Relaxed structures from a DFT study of interstitial Cl in As2Te3 (C2/m)

They can include metastable forms and reference structures, such as a clean host or a free molecule. Learned potentials proposed many of the starting structures, and made any amorphous part.

A periodic cell (20 As, 1 Cl and 30 Te atoms, charge -1), relaxed in r2SCAN+rVV10:
51
Lattice="-0.8559 0 9.9521 7.3066 -10.0542 0.0239 7.3066 10.0542 0.0239" pbc="T T T"
Cl 7.306 -4.039 0.032
Te 5.09 -6.002 0.344
Te 5.098 -2.039 0.338
Te 12.791 0.166 0.407
Te 5.497 1.844 0.375
Te 5.572 6.036 0.446
As 2.636 -1.959 1.319
As 9.937 3.967 1.347
As 3.016 2.049 1.443
As 10.347 -4.022 1.519
As 10.305 -0.039 1.469
Te 7.576 -7.88 2.835
Te 7.569 -0.16 2.836
Te 7.271 3.934 2.823
Te 7.278 8.134 2.817
Te 7.696 -4.019 3.085
Te 3.445 -4.025 3.271
Te 3.633 -0.053 3.358
Te 10.932 2.061 3.375
Te 11.147 -1.985 3.522
Te 3.839 4 3.495
As 1.161 0.031 4.238
As 8.306 6.033 4.199
As 8.462 1.979 4.263
As 8.689 -6.072 4.491
As 8.691 -1.97 4.493
As 5.071 -6.072 5.514
As 5.072 -1.972 5.511
As 5.295 1.981 5.737
As 12.601 0.031 5.764
As 5.456 6.037 5.801
Te 2.614 -1.986 6.481
Te 9.92 3.999 6.501
Te 10.127 -0.049 6.643
Te 2.825 2.063 6.622
Te 10.316 -4.023 6.727
Te 6.061 -4.021 6.926
Te 6.185 -7.882 7.169
Te 6.188 -0.16 7.165
Te 6.49 3.933 7.175
Te 6.481 8.131 7.187
As 3.409 -4.022 8.482
As 3.445 -0.04 8.531
As 10.748 2.048 8.562
As 11.117 -1.958 8.679
As 3.826 3.968 8.655
Te 0.963 0.165 9.597
Te 8.262 1.843 9.624
Te 8.184 6.032 9.556
Te 8.673 -6.005 9.659
Te 8.657 -2.043 9.66

A periodic cell (20 As, 1 Cl and 30 Te atoms, charge +1), relaxed in r2SCAN+rVV10:
51
Lattice="-0.8559 0 9.9521 7.3066 -10.0542 0.0239 7.3066 10.0542 0.0239" pbc="T T T"
Te 5.231 -6.205 0.063
Te 12.663 0.098 0.238
Te 5.321 -2.048 0.278
Te 5.405 6.021 0.314
Te 5.435 1.908 0.351
As 10.25 -4.098 1.319
As 2.773 -2.007 1.299
As 10.05 4.053 1.343
As 10.192 0.027 1.385
As 2.916 2.007 1.469
Cl 6.922 -4.702 1.584
Te 7.453 8.146 2.647
Te 7.469 4.001 2.67
Te 7.639 -7.879 2.932
Te 7.623 -0.052 2.931
Te 3.563 -3.999 3.227
Te 11.382 -1.906 3.344
Te 3.696 -0.041 3.327
Te 11.03 2.09 3.258
Te 3.901 4 3.357
Te 7.618 -3.736 3.755
As 8.412 6.081 4.118
As 1.218 0.005 4.207
As 8.583 2.088 4.226
As 9.069 -1.664 4.524
As 8.92 -6.123 4.639
As 12.445 -0.023 5.619
As 5.162 -5.997 5.661
As 5.155 -1.994 5.71
As 5.307 1.987 5.661
As 5.272 6.038 5.672
Te 9.961 4.081 6.447
Te 2.671 -1.983 6.522
Te 9.909 0.037 6.548
Te 2.802 1.962 6.547
Te 10.136 -4.073 6.612
Te 6.109 -8.011 7.13
Te 6.365 3.989 7.103
Te 6.238 8.122 7.121
Te 6.131 -4.002 7.228
Te 6.245 -0.033 7.181
As 3.442 -4.002 8.437
As 10.66 2.001 8.416
As 3.691 3.89 8.48
As 10.928 -2.009 8.62
As 3.541 -0.046 8.612
Te 8.539 -6.067 9.562
Te 8.411 -2.06 9.623
Te 1.003 0.09 9.57
Te 8.195 1.935 9.62
Te 8.227 6.067 9.558

A periodic cell (20 As, 1 Cl and 30 Te atoms, atomic moments summing to 0.7 μB), relaxed in r2SCAN+rVV10:
51
Lattice="-0.8559 0 9.9521 7.3066 -10.0542 0.0239 7.3066 10.0542 0.0239" pbc="T T T"
Cl 7.306 -4.04 0.032
Te 5.114 -6.031 0.341
Te 5.118 -2.011 0.337
Te 12.793 0.155 0.411
Te 5.498 1.861 0.377
Te 5.534 6.039 0.449
As 2.65 -1.972 1.327
As 3.008 2.028 1.445
As 9.955 3.981 1.357
As 10.324 -4.023 1.521
As 10.295 -0.015 1.468
Te 7.569 -7.909 2.829
Te 7.561 -0.137 2.834
Te 7.285 3.94 2.813
Te 7.291 8.127 2.805
Te 7.661 -4.022 3.067
Te 3.458 -4.024 3.274
Te 3.635 -0.057 3.372
Te 10.932 2.064 3.393
Te 11.131 -1.999 3.484
Te 3.825 4.013 3.465
As 1.149 0.024 4.236
As 8.311 6.034 4.202
As 8.45 1.983 4.262
As 8.692 -6.08 4.461
As 8.694 -1.965 4.461
As 5.074 -6.077 5.547
As 5.064 -1.964 5.538
As 5.305 1.987 5.737
As 12.613 0.027 5.769
As 5.451 6.036 5.8
Te 2.625 -1.999 6.513
Te 9.939 4.012 6.537
Te 10.126 -0.054 6.628
Te 2.822 2.071 6.608
Te 10.303 -4.019 6.725
Te 6.097 -4.018 6.94
Te 6.192 -7.91 7.18
Te 6.195 -0.134 7.162
Te 6.475 3.937 7.189
Te 6.471 8.125 7.197
As 3.433 -4.022 8.48
As 3.453 -0.018 8.531
As 10.757 2.025 8.56
As 3.808 3.985 8.647
As 11.103 -1.97 8.67
Te 0.96 0.152 9.595
Te 8.262 1.857 9.619
Te 8.224 6.03 9.552
Te 8.647 -6.036 9.66
Te 8.638 -2.019 9.661

A periodic cell (20 As, 1 Cl and 30 Te atoms, charge -1), relaxed in r2SCAN+rVV10:
51
Lattice="-0.8559 0 9.9521 7.3066 -10.0542 0.0239 7.3066 10.0542 0.0239" pbc="T T T"
Te 5.272 1.904 0.347
Te 5.272 -5.928 0.352
Te 4.966 -2.008 0.597
Te 13.038 0.574 0.606
Te 5.732 5.457 0.583
As 10.527 -4.112 1.347
As 10.523 0.091 1.344
As 2.456 -2.011 1.379
As 2.741 1.968 1.425
As 10.047 4.063 1.457
Te 7.44 -7.863 2.92
Te 7.658 -4.052 2.913
Te 7.653 0.025 2.926
Te 7.444 3.843 2.92
Te 7.076 8.044 2.965
Te 3.423 -3.964 3.343
Te 3.422 -0.057 3.347
Te 11.105 2.101 3.474
Te 3.797 3.931 3.454
Te 11.129 -2.01 3.604
As 8.561 -2.018 4.341
As 0.95 0.051 4.267
As 8.257 5.983 4.291
As 8.703 -5.898 4.575
As 8.708 1.874 4.581
As 12.237 0.08 5.521
As 4.916 5.964 5.481
As 5.093 -5.97 5.628
As 5.097 1.946 5.632
As 5.238 -2.014 5.818
Te 2.696 -2.011 6.518
Te 9.871 -4.068 6.637
Te 9.878 0.043 6.632
Te 2.615 1.959 6.601
Te 9.918 4.077 6.63
Te 6.109 8.043 6.833
Te 6.106 -7.939 7.077
Te 6.107 3.924 7.068
Te 6.178 -4.032 7.278
Te 6.178 0.003 7.281
As 10.783 2.171 8.441
As 3.481 3.867 8.414
As 3.482 -3.958 8.644
As 3.483 -0.062 8.64
Te 9.806 -2.01 9.362
As 5.178 8.044 9.394
Te 0.919 0.072 9.567
Te 8.224 5.961 9.591
Te 8.367 -5.9 9.702
Te 8.362 1.876 9.703
Cl 7.03 -2.015 9.815

A periodic cell (20 As, 1 Cl and 30 Te atoms, charge +1), relaxed in HSE06:
51
Lattice="-0.8559 0 9.9521 7.3066 -10.0542 0.0239 7.3066 10.0542 0.0239" pbc="T T T"
Te 5.218 -6.179 0.058
Te 12.652 0.099 0.213
Te 5.294 -2.061 0.255
Te 5.418 1.92 0.329
Te 5.382 6.031 0.308
As 10.245 -4.089 1.313
As 2.78 -2.024 1.297
As 10.076 4.059 1.335
As 10.208 0.046 1.38
As 2.938 1.993 1.472
Cl 6.909 -4.688 1.602
Te 7.488 4.017 2.677
Te 7.471 8.128 2.662
Te 7.669 -7.907 2.935
Te 7.655 -0.035 2.922
Te 3.547 -4.003 3.224
Te 11.031 2.091 3.25
Te 11.365 -1.904 3.336
Te 3.695 -0.05 3.321
Te 3.907 3.991 3.344
Te 7.646 -3.755 3.758
As 8.423 6.079 4.127
As 1.236 -0.009 4.197
As 8.603 2.104 4.207
As 9.071 -1.648 4.502
As 8.935 -6.133 4.615
As 12.439 -0.015 5.632
As 5.142 -6.001 5.67
As 5.152 -1.993 5.722
As 5.288 1.984 5.664
As 5.248 6.04 5.671
Te 2.682 -1.98 6.525
Te 9.928 0.015 6.536
Te 9.962 4.077 6.456
Te 10.134 -4.075 6.615
Te 2.817 1.971 6.555
Te 6.081 -8.011 7.136
Te 6.331 3.989 7.089
Te 6.213 8.112 7.109
Te 6.095 -4.009 7.225
Te 6.221 -0.026 7.185
As 3.418 -3.995 8.429
As 10.656 2.015 8.418
As 3.664 3.888 8.477
As 10.928 -2.009 8.632
As 3.534 -0.055 8.622
Te 8.55 -6.056 9.595
Te 8.44 -2.056 9.641
Te 1.028 0.09 9.603
Te 8.223 1.935 9.636
Te 8.239 6.059 9.583

A periodic cell (20 As, 1 Cl and 30 Te atoms, net moment 1 μB), relaxed in HSE06:
51
Lattice="-0.8559 0 9.9521 7.3066 -10.0542 0.0239 7.3066 10.0542 0.0239" pbc="T T T"
Te 5.215 -6.053 0.208
Te 5.212 -1.977 0.205
Te 12.726 0.107 0.319
Te 5.412 1.894 0.29
Te 5.406 6.035 0.275
As 10.208 -4.018 1.112
Cl 7.287 -3.987 1.19
As 2.721 -2.025 1.293
As 10.033 4.036 1.325
As 10.291 0.016 1.495
As 2.983 2.015 1.48
Te 7.452 3.961 2.754
Te 7.459 8.101 2.766
Te 7.643 -7.945 2.906
Te 7.642 -0.118 2.892
Te 3.559 -4.026 3.224
Te 3.715 -0.048 3.29
Te 11.009 2.044 3.325
Te 11.195 -2.005 3.386
Te 3.883 4.009 3.371
Te 7.394 -4.014 3.904
As 1.274 -0.003 4.226
As 8.561 2.007 4.232
As 8.454 6.026 4.175
As 8.865 -6.2 4.573
As 8.866 -1.852 4.57
As 12.52 0.008 5.624
As 5.188 2.006 5.593
As 5.104 -6.043 5.724
As 5.092 -2.004 5.723
As 5.353 6.034 5.659
Te 2.618 -2.001 6.502
Te 2.744 2.006 6.549
Te 9.939 3.997 6.528
Te 10.233 -4.02 6.595
Te 10.076 0 6.574
Te 6.354 3.939 7.036
Te 6.36 8.116 7.043
Te 6.17 -8.014 7.156
Te 6.033 -4.022 7.244
Te 6.144 -0.022 7.152
As 3.424 -4.018 8.484
As 11.005 -1.932 8.488
As 3.704 3.961 8.496
As 3.426 -0.03 8.562
As 10.761 2.032 8.592
Te 8.551 -6.051 9.518
Te 8.56 -1.991 9.508
Te 0.963 0.105 9.64
Te 8.199 6.023 9.636
Te 8.29 1.906 9.654

A periodic cell (20 As, 1 Cl and 30 Te atoms, charge -1), relaxed in HSE06:
51
Lattice="-0.8559 0 9.9521 7.3066 -10.0542 0.0239 7.3066 10.0542 0.0239" pbc="T T T"
Cl 7.307 -4.039 0.03
Te 5.075 -6.015 0.332
Te 5.081 -2.029 0.325
Te 12.774 0.165 0.374
Te 5.477 1.846 0.351
Te 5.547 6.036 0.407
As 2.649 -1.947 1.326
As 9.952 3.954 1.353
As 10.36 -4.023 1.497
As 10.319 -0.035 1.474
As 3.024 2.048 1.456
Te 7.302 3.933 2.837
Te 7.309 8.135 2.837
Te 7.61 -7.895 2.856
Te 7.606 -0.149 2.86
Te 7.74 -4.018 3.097
Te 3.452 -4.023 3.272
Te 3.626 -0.056 3.346
Te 10.926 2.066 3.366
Te 11.159 -1.975 3.511
Te 3.853 3.99 3.488
As 1.183 0.031 4.236
As 8.332 6.031 4.192
As 8.483 1.98 4.258
As 8.724 -6.07 4.478
As 8.726 -1.971 4.482
As 5.037 -6.071 5.526
As 5.035 -1.972 5.523
As 5.274 1.98 5.741
As 12.579 0.032 5.768
As 5.429 6.037 5.809
Te 2.601 -1.977 6.49
Te 9.907 3.987 6.51
Te 2.831 2.069 6.632
Te 10.307 -4.021 6.727
Te 10.134 -0.053 6.656
Te 6.017 -4.02 6.911
Te 6.151 -7.895 7.149
Te 6.152 -0.148 7.143
Te 6.458 3.933 7.16
Te 6.451 8.135 7.168
As 3.396 -4.023 8.503
As 3.432 -0.037 8.524
As 10.74 2.044 8.551
As 11.104 -1.947 8.671
As 3.81 3.954 8.65
Te 0.98 0.165 9.629
Te 8.284 1.845 9.648
Te 8.209 6.032 9.595
Te 8.686 -6.018 9.67
Te 8.673 -2.034 9.671

A periodic cell (20 As, 1 Cl and 30 Te atoms, charge -1), relaxed in HSE06:
51
Lattice="-0.8559 0 9.9521 7.3066 -10.0542 0.0239 7.3066 10.0542 0.0239" pbc="T T T"
Te 5.242 -5.906 0.338
Te 5.244 1.881 0.337
Te 13.08 0.652 0.489
Te 5.77 5.382 0.469
Te 4.971 -2.012 0.564
As 10.605 -4.162 1.265
As 10.608 0.141 1.264
As 2.49 -2.011 1.414
As 2.733 1.936 1.416
As 10.038 4.097 1.451
Te 7.459 -7.882 2.944
Te 7.706 -4.023 2.915
Te 7.711 -0.006 2.917
Te 7.459 3.858 2.944
Te 7.093 8.046 3.101
Te 3.407 -3.96 3.33
Te 3.412 -0.061 3.328
Te 11.114 2.094 3.516
Te 3.807 3.942 3.493
Te 11.107 -2.011 3.715
As 1.001 0.057 4.317
As 8.299 5.977 4.34
As 8.554 -2.017 4.388
As 8.702 -5.903 4.538
As 8.705 1.875 4.541
As 4.837 5.99 5.432
As 12.162 0.062 5.481
As 5.07 -5.926 5.636
As 5.082 1.903 5.635
As 5.117 -2.013 5.806
Te 2.603 -2.011 6.533
Te 2.633 1.935 6.608
Te 9.929 4.095 6.635
Te 9.868 -4.1 6.67
Te 9.87 0.078 6.667
Te 6.026 8.046 6.919
Te 6.066 -7.897 7.064
Te 6.071 3.877 7.059
Te 6.099 -3.998 7.254
Te 6.103 -0.027 7.253
As 10.823 2.192 8.417
As 3.531 3.846 8.386
As 3.465 -3.974 8.638
As 3.471 -0.048 8.634
Te 9.867 -2.01 9.382
As 5.212 8.045 9.453
Te 0.933 0.084 9.602
Te 8.237 5.947 9.63
Te 8.404 -5.885 9.703
Cl 7.056 -2.016 9.728
Te 8.398 1.86 9.711

A periodic cell (20 As, 1 Cl and 30 Te atoms, charge +1), relaxed in DD-RSH-CAM:
51
Lattice="-0.8559 0 9.9521 7.3066 -10.0542 0.0239 7.3066 10.0542 0.0239" pbc="T T T"
Te 5.224 -6.174 0.065
Te 12.667 0.105 0.225
Te 5.304 -2.065 0.26
Te 5.438 1.917 0.34
Te 5.405 6.024 0.316
As 10.253 -4.089 1.315
As 2.768 -2.021 1.298
As 10.056 4.057 1.34
As 10.194 0.044 1.379
As 2.925 1.998 1.471
Cl 6.913 -4.694 1.601
Te 7.477 4.009 2.687
Te 7.462 8.134 2.663
Te 7.668 -7.898 2.936
Te 7.653 -0.046 2.914
Te 3.544 -3.999 3.233
Te 11.39 -1.909 3.339
Te 3.712 -0.053 3.326
Te 11.049 2.091 3.255
Te 3.927 3.992 3.357
Te 7.618 -3.753 3.774
As 8.413 6.08 4.146
As 1.24 -0.005 4.212
As 8.609 2.094 4.225
As 9.072 -1.669 4.502
As 8.94 -6.123 4.634
As 12.435 -0.02 5.617
As 5.286 1.987 5.647
As 5.137 -6.007 5.65
As 5.141 -1.986 5.705
As 5.242 6.045 5.658
Te 9.946 4.077 6.444
Te 2.661 -1.976 6.518
Te 9.911 0.013 6.545
Te 10.12 -4.07 6.622
Te 2.804 1.968 6.552
Te 6.085 -8.006 7.137
Te 6.34 3.99 7.087
Te 6.219 8.116 7.111
Te 6.094 -4.006 7.216
Te 6.222 -0.023 7.184
As 3.429 -3.998 8.428
As 10.67 2.009 8.408
As 3.691 3.894 8.481
As 10.946 -2.005 8.626
As 3.547 -0.05 8.609
Te 8.549 -6.056 9.588
Te 8.435 -2.06 9.633
Te 1.016 0.098 9.592
Te 8.205 1.931 9.624
Te 8.221 6.057 9.575

A periodic cell (20 As, 1 Cl and 30 Te atoms, net moment 1 μB), relaxed in DD-RSH-CAM:
51
Lattice="-0.8559 0 9.9521 7.3066 -10.0542 0.0239 7.3066 10.0542 0.0239" pbc="T T T"
Cl 7.302 -4.028 0.054
Te 5.128 -6.077 0.3
Te 5.152 -1.973 0.264
Te 12.792 0.149 0.348
Te 5.494 1.865 0.306
Te 5.529 6.045 0.361
As 2.692 -1.973 1.337
As 9.982 3.945 1.373
As 10.34 -4.002 1.476
As 10.307 -0.004 1.474
As 3.027 2.015 1.468
Te 7.712 -7.932 2.918
Te 7.68 -0.134 2.897
Te 7.417 3.944 2.882
Te 7.451 8.131 2.892
Te 7.761 -4.034 3.072
Te 3.612 -4.028 3.278
Te 11.256 -1.996 3.437
Te 3.798 -0.063 3.36
Te 11.045 2.062 3.392
Te 3.968 4.018 3.419
As 1.349 0.018 4.326
As 8.59 1.978 4.329
As 8.485 6.03 4.261
As 8.869 -6.051 4.489
As 8.849 -2.003 4.475
As 4.919 -6.037 5.531
As 4.9 -1.997 5.52
As 12.465 0.032 5.694
As 5.11 1.994 5.651
As 5.274 6.035 5.737
Te 2.49 -2.005 6.558
Te 10.008 -0.052 6.631
Te 2.657 2.074 6.618
Te 9.813 4.008 6.581
Te 10.148 -4.017 6.719
Te 6 -4.013 6.947
Te 6.074 -7.915 7.106
Te 6.049 -0.109 7.088
Te 6.316 3.936 7.104
Te 6.339 8.126 7.115
As 3.42 -4.042 8.52
As 3.424 -0.005 8.51
As 10.749 2.012 8.549
As 11.078 -1.936 8.646
As 3.767 3.982 8.643
Te 8.23 6.025 9.64
Te 8.613 -6.069 9.729
Te 8.626 -1.974 9.696
Te 0.957 0.148 9.674
Te 8.265 1.861 9.674

A periodic cell (20 As, 1 Cl and 30 Te atoms, charge -1), relaxed in DD-RSH-CAM:
51
Lattice="-0.8559 0 9.9521 7.3066 -10.0542 0.0239 7.3066 10.0542 0.0239" pbc="T T T"
Cl 7.307 -4.035 0.025
Te 5.091 -6.007 0.316
Te 5.096 -2.034 0.311
Te 5.493 1.83 0.336
Te 12.792 0.179 0.363
Te 5.585 6.036 0.39
As 2.642 -1.932 1.318
As 9.945 3.937 1.343
As 10.377 -4.022 1.481
As 10.307 -0.03 1.49
As 3.011 2.04 1.467
Te 7.669 -7.87 2.895
Te 7.665 -0.175 2.901
Te 7.355 3.923 2.872
Te 7.362 8.144 2.872
Te 7.794 -4.018 3.092
Te 3.517 -4.024 3.278
Te 3.702 -0.05 3.337
Te 11.002 2.059 3.36
Te 11.253 -1.981 3.513
Te 3.943 3.997 3.489
As 8.395 6.029 4.242
As 1.258 0.027 4.295
As 8.558 1.984 4.319
As 8.812 -6.033 4.522
As 8.817 -2.01 4.528
As 4.946 -6.034 5.479
As 4.945 -2.01 5.476
As 12.504 0.029 5.71
As 5.199 1.986 5.681
As 5.364 6.038 5.76
Te 2.508 -1.983 6.49
Te 9.814 3.994 6.511
Te 2.756 2.062 6.64
Te 10.241 -4.021 6.722
Te 10.059 -0.047 6.666
Te 5.964 -4.021 6.911
Te 6.092 -7.868 7.106
Te 6.092 -0.172 7.101
Te 6.404 3.924 7.125
Te 6.398 8.145 7.135
As 3.381 -4.021 8.519
As 3.444 -0.032 8.51
As 10.754 2.037 8.539
As 11.113 -1.931 8.681
As 3.817 3.937 8.662
Te 0.963 0.179 9.641
Te 8.174 6.032 9.613
Te 8.669 -6.012 9.687
Te 8.659 -2.038 9.688
Te 8.268 1.829 9.662

A periodic cell (20 As, 1 Cl and 30 Te atoms, charge -1), relaxed in DD-RSH-CAM:
51
Lattice="-0.8559 0 9.9521 7.3066 -10.0542 0.0239 7.3066 10.0542 0.0239" pbc="T T T"
Te 5.247 -5.921 0.343
Te 5.246 1.897 0.342
Te 5.755 5.427 0.546
Te 4.959 -2.01 0.565
Te 13.064 0.608 0.566
As 10.558 -4.132 1.328
As 10.559 0.112 1.327
As 2.468 -2.011 1.398
As 2.72 1.958 1.426
As 10.028 4.072 1.458
Te 7.455 -7.878 2.941
Te 7.701 -4.039 2.893
Te 7.7 0.011 2.896
Te 7.456 3.857 2.941
Te 7.092 8.045 3.027
Te 3.43 -3.962 3.341
Te 3.434 -0.059 3.34
Te 11.117 2.097 3.485
Te 3.808 3.936 3.462
Te 11.131 -2.009 3.647
As 0.989 0.046 4.298
As 8.291 5.988 4.322
As 8.575 -2.015 4.354
As 8.71 -5.889 4.556
As 8.712 1.864 4.559
As 12.198 0.07 5.509
As 4.88 5.974 5.47
As 5.076 -5.955 5.621
As 5.082 1.932 5.622
As 5.184 -2.013 5.795
Te 2.655 -2.01 6.52
Te 9.856 -4.074 6.647
Te 9.858 0.049 6.644
Te 2.617 1.963 6.602
Te 9.919 4.07 6.63
Te 6.075 8.044 6.866
Te 6.076 -7.931 7.074
Te 6.078 3.915 7.068
Te 6.129 -4.024 7.265
Te 6.129 -0.001 7.267
As 3.508 3.858 8.424
As 10.808 2.176 8.45
As 3.469 -3.969 8.624
As 3.469 -0.05 8.623
Te 9.843 -2.01 9.377
As 5.199 8.045 9.424
Te 0.919 0.075 9.588
Te 8.226 5.956 9.613
Te 8.381 -5.894 9.715
Te 8.377 1.868 9.717
Cl 7.039 -2.016 9.754

A periodic cell (20 As and 30 Te atoms), relaxed in HSE06:
50
Lattice="-0.8559 0 9.9521 7.3066 -10.0542 0.0239 7.3066 10.0542 0.0239" pbc="T T T"
Te 5.406 2.011 0.339
Te 5.395 6.032 0.329
Te 5.41 -6.035 0.355
Te 5.412 -2.01 0.355
Te 12.714 -0.002 0.369
As 2.927 -2.007 1.43
As 2.918 2.005 1.426
As 10.227 -4.023 1.464
As 10.226 0.006 1.451
As 10.231 4.015 1.453
Te 7.601 -4.007 2.843
Te 7.611 -0.008 2.845
Te 7.589 4.016 2.821
Te 7.593 8.049 2.827
Te 7.613 -8.043 2.852
Te 3.749 -4.025 3.386
Te 11.084 -2.006 3.407
Te 3.772 -0.011 3.374
Te 11.071 2.018 3.399
Te 3.786 4.014 3.384
As 8.661 -6.038 4.313
As 8.656 -2.015 4.307
As 1.336 -0.004 4.27
As 8.632 2.012 4.286
As 8.61 6.031 4.274
As 5.171 6.032 5.747
As 5.23 -6.033 5.774
As 5.224 -2.015 5.769
As 12.505 -0.003 5.789
As 5.192 2.013 5.76
Te 2.777 -2.017 6.629
Te 2.751 1.997 6.636
Te 10.039 -4.02 6.656
Te 10.06 0.008 6.657
Te 10.088 4.023 6.654
Te 6.236 -8.051 7.234
Te 6.249 -4.022 7.236
Te 6.229 0.005 7.227
Te 6.205 4.028 7.214
Te 6.207 8.033 7.217
As 3.595 -4.024 8.61
As 10.887 -2.001 8.632
As 3.586 -0.011 8.588
As 10.896 2.015 8.612
As 3.582 4.013 8.608
Te 8.404 -6.031 9.711
Te 8.406 -2.016 9.711
Te 1.099 -0.002 9.678
Te 8.408 2.009 9.697
Te 8.415 6.03 9.695

A periodic cell (20 As, 1 Cl and 30 Te atoms, net moment 1 μB), relaxed in DD-RSH-CAM:
51
Lattice="-0.8559 0 9.9521 7.3066 -10.0542 0.0239 7.3066 10.0542 0.0239" pbc="T T T"
Te 5.237 -6.06 0.222
Te 5.227 -1.972 0.212
Te 12.746 0.099 0.331
Te 5.434 1.906 0.3
Te 5.415 6.032 0.278
As 10.208 -4.014 1.115
Cl 7.302 -3.996 1.212
As 2.709 -2.02 1.298
As 10.025 4.029 1.324
As 10.277 -0.006 1.496
As 2.971 2.026 1.477
Te 7.447 3.952 2.749
Te 7.453 8.109 2.764
Te 7.641 -7.934 2.893
Te 7.639 -0.12 2.883
Te 3.56 -4.026 3.244
Te 3.729 -0.042 3.297
Te 11.023 2.042 3.327
Te 11.213 -2.004 3.4
Te 3.894 4.013 3.378
Te 7.37 -4.019 3.908
As 1.279 0.004 4.236
As 8.566 2.003 4.246
As 8.445 6.027 4.189
As 8.864 -6.197 4.589
As 8.87 -1.856 4.577
As 12.507 0.013 5.605
As 5.175 1.999 5.575
As 5.1 -6.052 5.708
As 5.09 -1.991 5.703
As 5.346 6.036 5.653
Te 2.61 -1.999 6.503
Te 2.721 2.009 6.546
Te 9.925 3.997 6.527
Te 10.218 -4.02 6.599
Te 10.054 0.004 6.577
Te 6.348 3.928 7.041
Te 6.354 8.13 7.05
Te 6.169 -8.023 7.156
Te 6.048 -4.018 7.226
Te 6.15 -0.019 7.151
As 3.446 -4.022 8.486
As 11.026 -1.93 8.493
As 3.726 3.952 8.49
As 3.438 -0.02 8.554
As 10.77 2.029 8.588
Te 8.549 -6.065 9.507
Te 8.551 -1.978 9.493
Te 0.95 0.104 9.627
Te 8.272 1.901 9.643
Te 8.19 6.025 9.626

A periodic cell (20 As and 30 Te atoms), relaxed in DD-RSH-CAM:
50
Lattice="-0.8559 0 9.9521 7.3066 -10.0542 0.0239 7.3066 10.0542 0.0239" pbc="T T T"
Te 5.378 -6.025 0.31
Te 5.378 -2.02 0.31
Te 12.71 0.013 0.335
Te 5.403 1.997 0.312
Te 5.412 6.032 0.313
As 10.216 -4.023 1.436
As 2.872 -2.015 1.405
As 10.196 -0.006 1.426
As 2.889 2.013 1.402
As 10.178 4.023 1.429
Te 7.611 -8.035 2.847
Te 7.625 -4.024 2.844
Te 7.61 -0.012 2.847
Te 7.586 4.007 2.835
Te 7.586 8.055 2.836
Te 3.758 -4.023 3.356
Te 11.113 -2.009 3.389
Te 3.791 -0.001 3.357
Te 11.097 2.009 3.381
Te 3.807 4.017 3.365
As 8.669 -6.032 4.315
As 8.669 -2.016 4.315
As 1.353 0.002 4.289
As 8.659 2.005 4.313
As 8.619 6.03 4.299
As 5.09 -6.03 5.686
As 5.091 -2.014 5.686
As 12.406 0.004 5.713
As 5.1 2.007 5.688
As 5.141 6.032 5.702
Te 10.001 -4.022 6.645
Te 2.646 -2.008 6.612
Te 9.968 0 6.644
Te 2.662 2.01 6.62
Te 9.952 4.018 6.636
Te 6.148 -8.034 7.155
Te 6.134 -4.023 7.157
Te 6.149 -0.011 7.154
Te 6.173 4.007 7.166
Te 6.172 8.056 7.166
As 3.543 -4.023 8.565
As 10.886 -2.015 8.596
As 3.563 -0.005 8.575
As 10.87 2.014 8.6
As 3.581 4.024 8.573
Te 8.381 -6.026 9.691
Te 8.38 -2.022 9.691
Te 1.049 0.011 9.665
Te 8.355 1.995 9.69
Te 8.346 6.031 9.688
